Cubic PdSnSb from first principles

PdSnSb was derived from NiSnSb (F-43m) by replacing Ni by Pd.

Method
We optimised the atoms and lattice with plane-wave r2SCAN in VASP, keeping the symmetry. For comparison we relaxed it with the hybrid HSE06 (VASP), PBEsol (VASP) and the machine-learned potential PET-OMat-S.

Computing times, on virtual CPUs of a shared Intel Xeon server
Method | k-points | One run
r2SCAN (VASP) | 10×10×10 | not given
r2SCAN (GPAW) | 10×10×10 | 1.9 min on 4 CPUs
PBEsol (VASP) | 10×10×10 | not given
SCAN (VASP) | 10×10×10 | not given
HSE06 (VASP) | 8×8×8 | not given
sX-LDA (VASP) | 8×8×8 | not given
PET-OMat-S | n/a | under 1 s on 1 CPU
PBEsol+DMFT (w2dynamics) | 16×16×16 | not given
One run is the wall time to compute the 3-atom cell from scratch, at fixed geometry with those k-points, plus any analysis of its bands, orbitals and charges, which differs between methods. HSE06 (VASP) takes its exact exchange from every second k-point along each axis. sX-LDA (VASP) takes its exact exchange from every second k-point along each axis. DMFT's k-points and times are for primitive cells, which can have fewer atoms, and one run covers its bands and all the iterations of its loop.

The Fermi velocity is from interpolated bands, which at times puts it 10 to 20% too low. HSE06 tends to make a metal's bands too wide and its moments too large, so a GGA is often nearer to measurement. The density of states is a broadened average over interpolated bands, and can be 20% or more from the value at the Fermi level itself.

Structure
data_PdSnSb
_symmetry_space_group_name_H-M 'F-43m'
_symmetry_Int_Tables_number 216
_cell_length_a 6.55
_cell_length_b 6.55
_cell_length_c 6.55
_cell_angle_alpha 90
_cell_angle_beta 90
_cell_angle_gamma 90
loop_
_atom_site_label
_atom_site_fract_x
_atom_site_fract_y
_atom_site_fract_z
Pd1 0 0 0
Sn1 0.25 0.25 0.25
Sb1 0.25 0.25 0.75

Stability
At 0 K, N12 in the program VASP finds no imaginary vibration at the zone centre.

Properties
Property | r2SCAN | HSE06 | PBEsol | PET-OMat-S
Formation energy (eV/atom) | −0.272 | −0.378 | −0.348 | −0.332
Volume per atom (Å³) | 23.42 | 23.11 | 22.87 | 23.85
Bulk modulus (GPa) | n/a | n/a | n/a | 82
Density of states at E_F (states/eV per atom) | 0.55 | 0.49 | 0.59 | n/a
Highest phonon at Γ (cm⁻¹) | n/a | n/a | 130 | 116
Mean Fermi velocity (10⁵ m/s) | 7.8 | 8.9 | 7.4 | n/a

It has no band gap in r2SCAN. It has none in HSE06 or sX-LDA either. BLYP in the program Quantum ESPRESSO disagrees on the volume per atom, giving 25.63 Å³. Dynamical mean-field theory (PBEsol+DMFT in w2dynamics; U = 5.1 eV and J = 0.7 eV on Pd d; a static U of 2 eV on Sb p) describes the paramagnet at 600 K. Such results depend on U and J, and some true Mott insulators stay metals. The paramagnet is a Fermi liquid. It has a mass enhancement of 1.0 and no large unscreened d moment.